Relaxed structures: SrGe2I6

In SrGe2I6, every I atom was replaced by Cl or Br. Each began in the structure of SrGe2I6, and the atoms and the lattice relaxed within its symmetry.

SrGe2I6 (C2/m), relaxed in rVV10 (our DFT code):
{"group": "C2/m", "cell": {"a": 18.637, "b": 4.434, "c": 8.774, "beta": 100.5}, "sites": [["Ge", "4i", 0.1699, 0.5, 0.3409], ["I", "4i", 0.0007, 0.5, 0.2713], ["I", "4i", 0.165, 0, 0.5834], ["I", "4i", 0.1788, 0, 0.1007], ["Sr", "2a", 0, 0, 0]]}

SrGe2I6 (C2/m), relaxed in vdW-DF-C09 (SIESTA):
{"group": "C2/m", "cell": {"a": 18.209, "b": 4.302, "c": 8.591, "beta": 101.44}, "sites": [["Ge", "4i", 0.1692, 0.5, 0.3413], ["I", "4i", 0.0014, 0.5, 0.7248], ["I", "4i", 0.1635, 0, 0.5864], ["I", "4i", 0.1806, 0, 0.0981], ["Sr", "2a", 0, 0, 0]]}

SrGe2Br6 (C2/m), relaxed in vdW-DF-C09 (SIESTA):
{"group": "C2/m", "cell": {"a": 16.885, "b": 4.127, "c": 7.842, "beta": 97.67}, "sites": [["Br", "4i", 0.0007, 0.5, 0.2748], ["Br", "4i", 0.1634, 0, 0.5948], ["Br", "4i", 0.1795, 0, 0.1013], ["Ge", "4i", 0.1691, 0.5, 0.3454], ["Sr", "2a", 0, 0, 0]]}
